Relaxed structures: Pd2Ge

The amount of Al in Pd2Ge was varied, by putting it in place of one Pd atom (4-fold site) in cells of 27, 18 and 9 atoms. In each cell the atoms and the lattice relaxed.

Pd2Ge (P-62m), relaxed in r2SCAN+SOC (our DFT code):
{"group": "P-62m", "cell": {"a": 6.674, "c": 3.508}, "sites": [["Ge", "1a", 0, 0, 0], ["Ge", "2d", "1/3", "2/3", 0.5], ["Pd", "3f", 0, 0.6071, 0], ["Pd", "3g", 0, 0.2673, 0.5]]}

Al substituting for Pd (4-fold site) in Pd2Ge (P-62m), 5.56% Al, relaxed in r2SCAN (our DFT code):
27
Lattice="3.4198 -5.9232 -3.3682 -6.8282 0.0053 -3.3652 3.4095 5.9161 -3.3652" pbc="T T T"
Pd -0.914 -1.715 -8.411
Pd 1.942 -0.066 -8.411
Al -0.98 1.697 -8.43
Pd -2.545 0.17 -6.909
Pd 1.126 2.289 -6.909
Pd -2.034 3.522 -6.882
Pd 1.37 -2.373 -6.724
Ge 0.079 -0.137 -6.747
Ge -3.342 5.789 -6.743
Pd -2.276 -3.626 -6.545
Pd 4.278 0.158 -6.545
Ge -3.326 -1.749 -5.068
Pd -4.936 0.087 -5.082
Pd -0.905 1.568 -5.133
Ge -3.366 1.966 -5.059
Ge 3.178 2.006 -5.068
Ge -0.02 3.898 -5.059
Pd 2.393 4.319 -5.082
Pd 2.5 -4.33 -4.958
Ge 0.011 -3.965 -5.048
Ge 3.428 -1.993 -5.048
Pd -0.861 -1.626 -5.002
Pd 1.839 -0.067 -5.002
Pd -2.618 0.109 -3.374
Pd 1.215 2.322 -3.374
Ge -0.024 0.042 -3.338
Pd 1.385 -2.398 -3.207

Al substituting for Pd (4-fold site) in Pd2Ge (P-62m), 5.56% Al, relaxed in PBEsol (our DFT code):
27
Lattice="3.4719 -6.0135 -3.1937 -6.9121 0.0175 -3.1916 3.4409 5.9948 -3.1916" pbc="T T T"
Pd -0.94 -1.767 -7.974
Pd 2 -0.07 -7.974
Al -1.024 1.774 -8.023
Pd -2.537 0.138 -6.528
Pd 1.149 2.266 -6.528
Pd -2.098 3.634 -6.509
Pd 1.359 -2.355 -6.366
Ge 0.062 -0.108 -6.389
Ge -3.4 5.889 -6.412
Pd -2.258 -3.73 -6.247
Pd 4.359 0.09 -6.247
Pd -0.965 1.672 -4.852
Ge 0.003 -4.02 -4.792
Ge 3.48 -2.012 -4.792
Ge -3.363 -1.793 -4.809
Pd -4.935 0.082 -4.822
Ge -3.429 2.007 -4.781
Ge 3.234 2.016 -4.809
Ge -0.024 3.973 -4.781
Pd 2.396 4.315 -4.822
Pd 2.497 -4.325 -4.697
Pd -0.907 -1.689 -4.747
Pd 1.916 -0.059 -4.747
Ge -0.024 0.041 -3.16
Pd -2.607 0.087 -3.188
Pd 1.228 2.301 -3.188
Pd 1.365 -2.364 -3.065

Al substituting for Pd (4-fold site) in Pd2Ge (P-62m), 5.56% Al, relaxed in r2SCAN+SOC (our DFT code):
27
Lattice="3.419 -5.9218 -3.3681 -6.8285 0.0047 -3.3659 3.4102 5.916 -3.3659" pbc="T T T"
Pd -0.916 -1.714 -8.412
Pd 1.942 -0.064 -8.412
Al -0.979 1.696 -8.43
Pd -2.545 0.169 -6.911
Pd 1.126 2.289 -6.911
Pd -2.034 3.523 -6.883
Pd 1.37 -2.372 -6.725
Ge 0.079 -0.138 -6.748
Ge -3.342 5.789 -6.745
Pd -2.278 -3.625 -6.546
Pd 4.278 0.16 -6.546
Ge -3.327 -1.749 -5.069
Pd -4.936 0.087 -5.083
Pd -0.905 1.567 -5.134
Ge -3.366 1.966 -5.06
Ge 3.178 2.006 -5.069
Ge -0.02 3.898 -5.06
Pd 2.393 4.319 -5.083
Pd 2.499 -4.329 -4.96
Ge 0.011 -3.964 -5.049
Ge 3.427 -1.991 -5.049
Pd -0.862 -1.626 -5.002
Pd 1.84 -0.067 -5.002
Pd -2.619 0.108 -3.374
Pd 1.216 2.322 -3.374
Ge -0.024 0.042 -3.337
Pd 1.384 -2.398 -3.206

Al substituting for Pd (4-fold site) in Pd2Ge (P-62m), 5.56% Al, relaxed in HSE06 (our DFT code):
27
Lattice="3.4399 -5.9581 -3.2877 -6.8753 0.0036 -3.2886 3.4346 5.956 -3.2886" pbc="T T T"
Pd -0.93 -1.73 -8.212
Pd 1.963 -0.06 -8.212
Al -1.004 1.739 -8.231
Pd -2.558 0.161 -6.731
Pd 1.14 2.296 -6.731
Pd -2.06 3.567 -6.701
Pd 1.368 -2.37 -6.564
Ge 0.073 -0.126 -6.584
Ge -3.368 5.833 -6.594
Pd -2.284 -3.665 -6.415
Pd 4.316 0.146 -6.415
Ge -3.347 -1.764 -4.955
Pd -4.955 0.076 -4.965
Pd -0.924 1.601 -5.003
Ge 3.202 2.017 -4.955
Pd 2.412 4.329 -4.965
Pd 2.508 -4.343 -4.857
Ge 0.003 -3.989 -4.938
Ge 3.453 -1.997 -4.938
Pd -0.886 -1.649 -4.893
Pd 1.871 -0.057 -4.893
Ge -3.402 1.979 -4.932
Ge -0.013 3.936 -4.932
Ge -0.021 0.037 -3.264
Pd -2.627 0.094 -3.294
Pd 1.232 2.322 -3.294
Pd 1.386 -2.401 -3.152

Al substituting for Pd (4-fold site) in Pd2Ge (P-62m), 8.33% Al, relaxed in r2SCAN (our DFT code):
{"group": "Amm2", "cell": {"a": 6.32, "b": 12.231, "c": 7.024}, "sites": [["Al", "2a", 0, 0, 0.707], ["Ge", "4c", 0.2639, 0, 0.0227], ["Ge", "4d", 0, 0.1801, 0.4824], ["Ge", "4e", 0.5, 0.1638, 0.5022], ["Pd", "2b", 0.5, 0, 0.7238], ["Pd", "4c", 0.2404, 0, 0.3985], ["Pd", "4d", 0, 0.1392, 0.1424], ["Pd", "4e", 0.5, 0.1522, 0.1495], ["Pd", "8f", 0.2302, 0.1726, 0.7935]]}

Al substituting for Pd (4-fold site) in Pd2Ge (P-62m), 8.33% Al, relaxed in PBEsol (our DFT code):
{"group": "Amm2", "cell": {"a": 6.112, "b": 12.205, "c": 7.098}, "sites": [["Al", "2b", 0.5, 0, 0.6993], ["Ge", "4c", 0.2373, 0, 0.0178], ["Ge", "4d", 0, 0.1648, 0.4999], ["Ge", "4e", 0.5, 0.1799, 0.4847], ["Pd", "2a", 0, 0, 0.7132], ["Pd", "4c", 0.2575, 0, 0.3904], ["Pd", "4d", 0, 0.1527, 0.1504], ["Pd", "4e", 0.5, 0.1413, 0.1463], ["Pd", "8f", 0.2645, 0.1739, 0.8022]]}

Al substituting for Pd (4-fold site) in Pd2Ge (P-62m), 8.33% Al, relaxed in r2SCAN+SOC (our DFT code):
{"group": "Amm2", "cell": {"a": 6.314, "b": 12.232, "c": 7.027}, "sites": [["Al", "2a", 0, 0, 0.7068], ["Ge", "4c", 0.2639, 0, 0.0225], ["Ge", "4d", 0, 0.1801, 0.4825], ["Ge", "4e", 0.5, 0.1638, 0.5021], ["Pd", "2b", 0.5, 0, 0.7233], ["Pd", "4c", 0.2404, 0, 0.3982], ["Pd", "4d", 0, 0.1393, 0.1425], ["Pd", "4e", 0.5, 0.1522, 0.1495], ["Pd", "8f", 0.2304, 0.1727, 0.7938]]}

Al substituting for Pd (4-fold site) in Pd2Ge (P-62m), 8.33% Al, relaxed in HSE06 (our DFT code):
{"group": "Amm2", "cell": {"a": 6.295, "b": 12.227, "c": 7.005}, "sites": [["Al", "2a", 0, 0, 0.7056], ["Ge", "4c", 0.2637, 0, 0.0235], ["Ge", "4d", 0, 0.1815, 0.4818], ["Ge", "4e", 0.5, 0.1639, 0.5021], ["Pd", "2b", 0.5, 0, 0.7262], ["Pd", "4c", 0.2418, 0, 0.3989], ["Pd", "4d", 0, 0.1389, 0.1426], ["Pd", "4e", 0.5, 0.1517, 0.1488], ["Pd", "8f", 0.2314, 0.173, 0.7932]]}

Al substituting for Pd (4-fold site) in Pd2Ge (P-62m), 16.7% Al, relaxed in r2SCAN (our DFT code):
9
Lattice="0 0 -2.9994 3.6129 -6.2577 0 -3.6516 -6.2801 0" pbc="T T T"
Ge 0.041 -8.199 -1.5
Pd 2.519 -8.128 -1.5
Pd -1.485 -6.268 -1.5
Al 2.546 -4.409 -1.5
Ge -0.184 -4.158 -1.5
Pd 0.952 -10.232 0
Pd 1.121 -5.963 0
Pd 1.476 -2.556 0
Ge 0.125 -0.216 0

Al substituting for Pd (4-fold site) in Pd2Ge (P-62m), 16.7% Al, relaxed in PBEsol (our DFT code):
9
Lattice="0 0 -2.9429 3.637 -6.2995 0 -3.59 -6.2724 0" pbc="T T T"
Ge 0.099 -8.213 -1.471
Pd -1.421 -6.283 -1.471
Al 2.546 -4.411 -1.471
Ge -0.164 -4.165 -1.471
Pd -1.075 -1.884 -1.471
Pd 1.054 -10.289 0
Pd 1.156 -6.03 0
Pd 1.462 -2.532 0
Ge 0.121 -0.209 0

Al substituting for Pd (4-fold site) in Pd2Ge (P-62m), 16.7% Al, relaxed in LDA (GPAW):
9
Lattice="0 0 -2.9287 3.6071 -6.2478 0 -3.5522 -6.216 0" pbc="T T T"
Ge 0.104 -8.138 -1.464
Pd -1.404 -6.227 -1.464
Al 2.527 -4.376 -1.464
Ge -0.164 -4.127 -1.464
Pd -1.064 -1.866 -1.464
Pd 1.05 -10.199 0
Pd 1.149 -5.977 0
Pd 1.452 -2.515 0
Ge 0.123 -0.213 0

Al substituting for Pd (4-fold site) in Pd2Ge (P-62m), 16.7% Al, relaxed in r2SCAN+SOC (our DFT code):
9
Lattice="0 0 -2.9989 3.6143 -6.2601 0 -3.6484 -6.2798 0" pbc="T T T"
Ge 0.044 -8.201 -1.499
Pd 2.521 -8.131 -1.499
Pd -1.482 -6.269 -1.499
Al 2.546 -4.41 -1.499
Ge -0.182 -4.158 -1.499
Pd 0.957 -10.235 0
Pd 1.122 -5.965 0
Pd 1.475 -2.556 0
Ge 0.124 -0.215 0

Al substituting for Pd (4-fold site) in Pd2Ge (P-62m), 16.7% Al, relaxed in HSE06 (our DFT code):
9
Lattice="0 0 -2.984 3.6249 -6.2785 0 -3.6243 -6.2781 0" pbc="T T T"
Ge 0.073 -8.2 -1.492
Pd -1.458 -6.278 -1.492
Al 2.546 -4.41 -1.492
Ge -0.184 -4.163 -1.492
Pd -1.084 -1.876 -1.492
Pd 0.989 -10.262 0
Pd 1.143 -5.987 0
Pd 1.473 -2.552 0
Ge 0.128 -0.221 0
